Relaxed structures: SrAgI5Br

In SrAgI5Br, every Sr atom was replaced by Ca or Ba. Each began in the structure of SrAgI5Br, and the atoms and the lattice relaxed within its symmetry.

CaAgI5Br (P1), relaxed in HSE12s:
8
Lattice="4.6819 0.0812 0.0403 -0.5205 8.8308 0.0285 -0.1676 -1.1733 7.6469" pbc="T T T"
I -0.152 2.745 0.709
Ca 2.146 4.983 0.747
I 2.419 8.056 1.867
Br 2.021 4.826 3.558
I 1.753 2.269 4.508
I 1.519 -0.478 5.214
I -0.389 5.101 6.685
Ag -0.103 -1.085 7.5

CaAgI5Br (P1), relaxed in HSE06:
8
Lattice="4.6881 0.0683 0.0487 -0.5439 8.8236 0.0253 -0.1504 -1.1725 7.7035" pbc="T T T"
I -0.162 2.743 0.702
Ca 2.138 4.98 0.768
I 2.412 8.043 1.875
Br 2.039 4.819 3.581
I 1.754 2.258 4.54
I 1.506 -0.49 5.263
I -0.379 5.094 6.744
Ag -0.093 -1.086 7.552

BaAgI5Br (P1), relaxed in r2SCAN:
8
Lattice="5.2139 0.1129 0.1063 -0.5252 8.525 0.031 -0.086 -1.1334 8.2303" pbc="T T T"
Ba 2.363 4.428 0.211
I 4.994 2.506 1.491
I 2.618 7.593 1.707
Br 2.356 4.783 3.512
I 2.095 2.468 4.891
I 2.067 -0.014 6.566
I -0.35 5.047 6.82
Ag -0.076 -1.112 8.203

BaAgI5Br (P1), relaxed in HSE12s:
8
Lattice="5.4296 0.0617 -0.0596 -0.6253 8.3901 0.1357 -0.3508 -1.0392 8.4244" pbc="T T T"
Ba 2.409 4.292 0.149
I 5.147 2.444 1.319
I 2.888 7.329 1.779
Br 2.408 4.704 3.498
I 1.923 2.545 4.962
I 1.679 0.121 6.703
I -0.68 5.006 7.154
Ag 5.067 -0.954 8.339

BaAgI5Br (P1), relaxed in HSE06:
8
Lattice="5.4597 0.0551 -0.0926 -0.6388 8.3822 0.1303 -0.4042 -1.0469 8.4657" pbc="T T T"
Ba 2.413 4.282 0.125
I 5.166 2.432 1.276
I 2.956 7.293 1.783
Br 2.418 4.697 3.481
I 1.888 2.544 4.972
I 1.577 0.12 6.715
I -0.744 4.999 7.198
Ag 5.041 -0.97 8.352

CaAgI5Br (P1), held on the lattice of SrAgI5Br, relaxed in PBEsol:
8
Lattice="4.8809 0.1106 0.086 -0.4783 8.2956 0.0126 -0.105 -1.1317 7.9692" pbc="T T T"
Ca 2.249 4.588 0.557
I -0.156 2.539 1.042
I 2.413 7.5 1.674
Br 2.228 4.66 3.457
I 1.962 2.272 4.801
I 1.86 -0.362 5.999
I -0.305 4.672 6.792
Ag 4.738 -0.973 7.901

CaAgI5Br (P1), held on the lattice of SrAgI5Br, relaxed in r2SCAN (doubtful: it relaxed to a cell whose proportions differ from the given one's by over 8%):
8
Lattice="4.8981 0.1228 0.0157 -0.4739 8.904 0.0531 -0.2149 -1.1816 7.5784" pbc="T T T"
Ca 2.289 4.993 0.614
I -0.141 2.76 0.765
I 2.552 8.132 1.759
Br 2.142 4.904 3.455
I 1.863 2.344 4.542
I 1.586 -0.429 5.322
I -0.396 5.144 6.615
Ag -0.168 -1.104 7.466

CaAgI5Br (P1), held on the lattice of SrAgI5Br, relaxed in HSE12s:
8
Lattice="5.1613 0.0494 0.0206 -0.6115 8.3537 0.0216 -0.2081 -1.1357 8.2354" pbc="T T T"
Ca 2.392 4.638 0.705
I -0.157 2.616 0.968
I 2.619 7.574 1.699
Br 2.281 4.584 3.573
I 1.85 2.187 4.882
I 1.587 -0.417 5.974
I -0.427 4.697 7.192
Ag 4.948 -1.011 8.095

CaAgI5Br (P1), held on the lattice of SrAgI5Br, relaxed in HSE06:
8
Lattice="5.1954 0.04 -0.0027 -0.6301 8.3344 0.0063 -0.2451 -1.1497 8.2758" pbc="T T T"
Ca 2.402 4.619 0.681
I -0.17 2.612 0.958
I 2.668 7.536 1.691
Br 2.289 4.56 3.551
I 1.824 2.172 4.89
I 1.521 -0.428 6.007
I -0.472 4.674 7.226
Ag 4.937 -1.034 8.112
